Relaxed structures: AgZnVO4

Biaxial strain was applied to AgZnVO4 in the (100) plane. Positive strain is tensile. The atoms and the rest of the lattice relaxed, so that the only stress is the imposed one.

AgZnVO4 (I-4), relaxed in r2SCAN+rVV10 (our DFT code):
{"group": "I-4", "cell": {"a": 5.07, "c": 8.148}, "sites": [["Ag", "2a", 0, 0, 0], ["O", "8g", 0.1618, 0.273, 0.6305], ["V", "2d", 0, 0.5, 0.75], ["Zn", "2b", 0, 0, 0.5]]}

AgZnVO4 (I-4), relaxed in HISS (our DFT code):
{"group": "I-4", "cell": {"a": 5.156, "c": 8.142}, "sites": [["Ag", "2a", 0, 0, 0], ["O", "8g", 0.1493, 0.2778, 0.63], ["V", "2d", 0, 0.5, 0.75], ["Zn", "2b", 0, 0, 0.5]]}

AgZnVO4 (I-4), relaxed in LDA (CP2K):
{"group": "I-4", "cell": {"a": 4.977, "c": 8.139}, "sites": [["Ag", "2a", 0, 0, 0], ["O", "8g", 0.1684, 0.2731, 0.6298], ["V", "2d", 0, 0.5, 0.75], ["Zn", "2b", 0, 0, 0.5]]}

AgZnVO4 (I-4), -0.8% biaxial strain in the (100) plane, relaxed in HSE06 (our DFT code):
{"group": "C2", "cell": {"a": 7.323, "b": 8.119, "c": 5.136, "beta": 134.46}, "sites": [["Ag", "2a", 0, 0.9972, 0], ["O", "4c", 0.151, 0.3704, 0.4279], ["O", "4c", 0.2214, 0.1298, 0.8733], ["V", "2b", 0, 0.2499, 0.5], ["Zn", "2a", 0, 0.5024, 0]]}

AgZnVO4 (I-4), -0.8% biaxial strain in the (100) plane, relaxed in PBEsol (our DFT code):
{"group": "C2", "cell": {"a": 7.158, "b": 8.12, "c": 5.015, "beta": 134.46}, "sites": [["Ag", "2a", 0, 0.997, 0], ["O", "4c", 0.1636, 0.3711, 0.4374], ["O", "4c", 0.2244, 0.1292, 0.8894], ["V", "2b", 0, 0.2499, 0.5], ["Zn", "2a", 0, 0.5027, 0]]}

AgZnVO4 (I-4), -0.8% biaxial strain in the (100) plane, relaxed in r2SCAN (our DFT code):
{"group": "C2", "cell": {"a": 7.237, "b": 8.098, "c": 5.072, "beta": 134.45}, "sites": [["Ag", "2a", 0, 0.9966, 0], ["O", "4c", 0.1582, 0.3708, 0.432], ["O", "4c", 0.2244, 0.1295, 0.8839], ["V", "2b", 0, 0.2499, 0.5], ["Zn", "2a", 0, 0.5028, 0]]}

AgZnVO4 (I-4), -0.8% biaxial strain in the (100) plane, relaxed in r2SCAN+rVV10 (our DFT code):
{"group": "C2", "cell": {"a": 7.178, "b": 8.084, "c": 5.029, "beta": 134.4}, "sites": [["Ag", "2a", 0, 0.996, 0], ["O", "4c", 0.1615, 0.3701, 0.4336], ["O", "4c", 0.2256, 0.1304, 0.8887], ["V", "2b", 0, 0.2499, 0.5], ["Zn", "2a", 0, 0.5031, 0]]}

AgZnVO4 (I-4), -0.8% biaxial strain in the (100) plane, relaxed in HISS (our DFT code):
{"group": "C2", "cell": {"a": 7.294, "b": 8.075, "c": 5.116, "beta": 134.46}, "sites": [["Ag", "2a", 0, 0.9972, 0], ["O", "4c", 0.1496, 0.3705, 0.4268], ["O", "4c", 0.2211, 0.1298, 0.8716], ["V", "2b", 0, 0.2499, 0.5], ["Zn", "2a", 0, 0.5024, 0]]}

AgZnVO4 (I-4), -0.8% biaxial strain in the (100) plane, relaxed in LDA (CP2K):
{"group": "C2", "cell": {"a": 7.051, "b": 8.074, "c": 4.937, "beta": 134.44}, "sites": [["Ag", "2a", 0, 0.9967, 0], ["O", "4c", 0.1681, 0.3707, 0.4405], ["O", "4c", 0.2258, 0.1296, 0.8954], ["V", "2b", 0, 0.2499, 0.5], ["Zn", "2a", 0, 0.5028, 0]]}

AgZnVO4 (I-4), +0.8% biaxial strain in the (100) plane, relaxed in HSE06 (our DFT code):
{"group": "C2", "cell": {"a": 7.311, "b": 8.25, "c": 5.127, "beta": 134.45}, "sites": [["Ag", "2a", 0, 0.0026, 0], ["O", "4c", 0.1494, 0.6304, 0.4258], ["O", "4c", 0.2218, 0.8694, 0.8721], ["V", "2b", 0, 0.7501, 0.5], ["Zn", "2a", 0, 0.4977, 0]]}

AgZnVO4 (I-4), +0.8% biaxial strain in the (100) plane, relaxed in PBEsol (our DFT code):
{"group": "C2", "cell": {"a": 7.137, "b": 8.251, "c": 5.001, "beta": 134.44}, "sites": [["Ag", "2a", 0, 0.0031, 0], ["O", "4c", 0.1625, 0.6296, 0.4359], ["O", "4c", 0.2248, 0.8701, 0.8885], ["V", "2b", 0, 0.7501, 0.5], ["Zn", "2a", 0, 0.4974, 0]]}

AgZnVO4 (I-4), +0.8% biaxial strain in the (100) plane, relaxed in r2SCAN (our DFT code):
{"group": "C2", "cell": {"a": 7.216, "b": 8.228, "c": 5.056, "beta": 134.42}, "sites": [["Ag", "2a", 0, 0.0036, 0], ["O", "4c", 0.1571, 0.6298, 0.4303], ["O", "4c", 0.2248, 0.8697, 0.8831], ["V", "2b", 0, 0.7501, 0.5], ["Zn", "2a", 0, 0.4972, 0]]}

AgZnVO4 (I-4), +0.8% biaxial strain in the (100) plane, relaxed in r2SCAN+rVV10 (our DFT code):
{"group": "C2", "cell": {"a": 7.151, "b": 8.214, "c": 5.01, "beta": 134.39}, "sites": [["Ag", "2a", 0, 0.0041, 0], ["O", "4c", 0.1607, 0.6306, 0.4322], ["O", "4c", 0.2261, 0.8689, 0.8882], ["V", "2b", 0, 0.75, 0.5], ["Zn", "2a", 0, 0.497, 0]]}

AgZnVO4 (I-4), +0.8% biaxial strain in the (100) plane, relaxed in HISS (our DFT code):
{"group": "C2", "cell": {"a": 7.281, "b": 8.205, "c": 5.106, "beta": 134.44}, "sites": [["Ag", "2a", 0, 0.0026, 0], ["O", "4c", 0.148, 0.6303, 0.4247], ["O", "4c", 0.2215, 0.8695, 0.8704], ["V", "2b", 0, 0.7501, 0.5], ["Zn", "2a", 0, 0.4976, 0]]}

AgZnVO4 (I-4), +0.8% biaxial strain in the (100) plane, relaxed in LDA (CP2K):
{"group": "C2", "cell": {"a": 7.025, "b": 8.205, "c": 4.918, "beta": 134.43}, "sites": [["Ag", "2a", 0, 0.0032, 0], ["O", "4c", 0.1672, 0.63, 0.4392], ["O", "4c", 0.2261, 0.8697, 0.8948], ["V", "2b", 0, 0.7501, 0.5], ["Zn", "2a", 0, 0.4972, 0]]}

AgZnVO4 (I-4), +1.6% biaxial strain in the (100) plane, relaxed in HSE06 (our DFT code):
{"group": "C2", "cell": {"a": 7.298, "b": 8.315, "c": 5.077, "beta": 133.88}, "sites": [["Ag", "2a", 0, 0.0052, 0], ["O", "4c", 0.1481, 0.6306, 0.4232], ["O", "4c", 0.2211, 0.8689, 0.8709], ["V", "2b", 0, 0.7503, 0.5], ["Zn", "2a", 0, 0.4954, 0]]}

AgZnVO4 (I-4), +1.6% biaxial strain in the (100) plane, relaxed in PBEsol (our DFT code):
{"group": "C2", "cell": {"a": 7.125, "b": 8.316, "c": 4.944, "beta": 133.87}, "sites": [["Ag", "2a", 0, 0.0063, 0], ["O", "4c", 0.1614, 0.6297, 0.4336], ["O", "4c", 0.2241, 0.8696, 0.8878], ["V", "2b", 0, 0.7502, 0.5], ["Zn", "2a", 0, 0.4949, 0]]}

AgZnVO4 (I-4), +1.6% biaxial strain in the (100) plane, relaxed in r2SCAN (our DFT code):
{"group": "C2", "cell": {"a": 7.199, "b": 8.294, "c": 4.998, "beta": 133.82}, "sites": [["Ag", "2a", 0, 0.0071, 0], ["O", "4c", 0.156, 0.63, 0.4278], ["O", "4c", 0.224, 0.8691, 0.8824], ["V", "2b", 0, 0.7501, 0.5], ["Zn", "2a", 0, 0.4945, 0]]}

AgZnVO4 (I-4), +1.6% biaxial strain in the (100) plane, relaxed in r2SCAN+rVV10 (our DFT code):
{"group": "C2", "cell": {"a": 7.13, "b": 8.28, "c": 4.947, "beta": 133.75}, "sites": [["Ag", "2a", 0, 0.0084, 0], ["O", "4c", 0.1597, 0.6306, 0.4296], ["O", "4c", 0.2252, 0.8682, 0.8878], ["V", "2b", 0, 0.75, 0.5], ["Zn", "2a", 0, 0.494, 0]]}

AgZnVO4 (I-4), +1.6% biaxial strain in the (100) plane, relaxed in HISS (our DFT code):
{"group": "C2", "cell": {"a": 7.268, "b": 8.27, "c": 5.055, "beta": 133.87}, "sites": [["Ag", "2a", 0, 0.0056, 0], ["O", "4c", 0.1468, 0.6305, 0.4222], ["O", "4c", 0.2207, 0.869, 0.8692], ["V", "2b", 0, 0.7502, 0.5], ["Zn", "2a", 0, 0.4952, 0]]}

AgZnVO4 (I-4), +1.6% biaxial strain in the (100) plane, relaxed in LDA (CP2K):
{"group": "C2", "cell": {"a": 7.007, "b": 8.27, "c": 4.858, "beta": 133.81}, "sites": [["Ag", "2a", 0, 0.0065, 0], ["O", "4c", 0.1662, 0.63, 0.4369], ["O", "4c", 0.2252, 0.8693, 0.8943], ["V", "2b", 0, 0.7502, 0.5], ["Zn", "2a", 0, 0.4946, 0]]}

AgZnVO4 (I-4), +1.6% biaxial strain in the (100) plane, other dimensions held, relaxed in HSE06 (our DFT code):
{"group": "C2", "cell": {"a": 7.381, "b": 8.315, "c": 5.177, "beta": 134.55}, "sites": [["Ag", "2a", 0, 0.998, 0], ["O", "4c", 0.145, 0.3696, 0.8677], ["O", "4c", 0.2212, 0.1304, 0.5753], ["V", "2b", 0, 0.2498, 0.5], ["Zn", "2a", 0, 0.5021, 0]]}

AgZnVO4 (I-4), +1.6% biaxial strain in the (100) plane, other dimensions held, relaxed in PBEsol (our DFT code):
{"group": "C2", "cell": {"a": 7.207, "b": 8.316, "c": 5.056, "beta": 134.55}, "sites": [["Ag", "2a", 0, 0.9981, 0], ["O", "4c", 0.1582, 0.3709, 0.8831], ["O", "4c", 0.2235, 0.1292, 0.5644], ["V", "2b", 0, 0.2498, 0.5], ["Zn", "2a", 0, 0.502, 0]]}

AgZnVO4 (I-4), +1.6% biaxial strain in the (100) plane, other dimensions held, relaxed in r2SCAN (our DFT code):
{"group": "C2", "cell": {"a": 7.289, "b": 8.294, "c": 5.113, "beta": 134.55}, "sites": [["Ag", "2a", 0, 0.9978, 0], ["O", "4c", 0.1527, 0.3705, 0.8779], ["O", "4c", 0.2238, 0.1296, 0.5702], ["V", "2b", 0, 0.2499, 0.5], ["Zn", "2a", 0, 0.5021, 0]]}

AgZnVO4 (I-4), +1.6% biaxial strain in the (100) plane, other dimensions held, relaxed in r2SCAN+rVV10 (our DFT code):
{"group": "C2", "cell": {"a": 7.228, "b": 8.28, "c": 5.07, "beta": 134.55}, "sites": [["Ag", "2a", 0, 0.9973, 0], ["O", "4c", 0.1562, 0.37, 0.8826], ["O", "4c", 0.2249, 0.1303, 0.5675], ["V", "2b", 0, 0.2499, 0.5], ["Zn", "2a", 0, 0.5023, 0]]}

AgZnVO4 (I-4), +1.6% biaxial strain in the (100) plane, other dimensions held, relaxed in HISS (our DFT code):
{"group": "C2", "cell": {"a": 7.352, "b": 8.27, "c": 5.157, "beta": 134.55}, "sites": [["Ag", "2a", 0, 0.998, 0], ["O", "4c", 0.1435, 0.3698, 0.8659], ["O", "4c", 0.2209, 0.1303, 0.5765], ["V", "2b", 0, 0.2498, 0.5], ["Zn", "2a", 0, 0.5021, 0]]}

AgZnVO4 (I-4), +1.6% biaxial strain in the (100) plane, other dimensions held, relaxed in LDA (CP2K):
{"group": "C2", "cell": {"a": 7.095, "b": 8.27, "c": 4.977, "beta": 134.55}, "sites": [["Ag", "2a", 0, 0.9978, 0], ["O", "4c", 0.163, 0.3709, 0.8887], ["O", "4c", 0.2243, 0.1292, 0.5603], ["V", "2b", 0, 0.2499, 0.5], ["Zn", "2a", 0, 0.5021, 0]]}
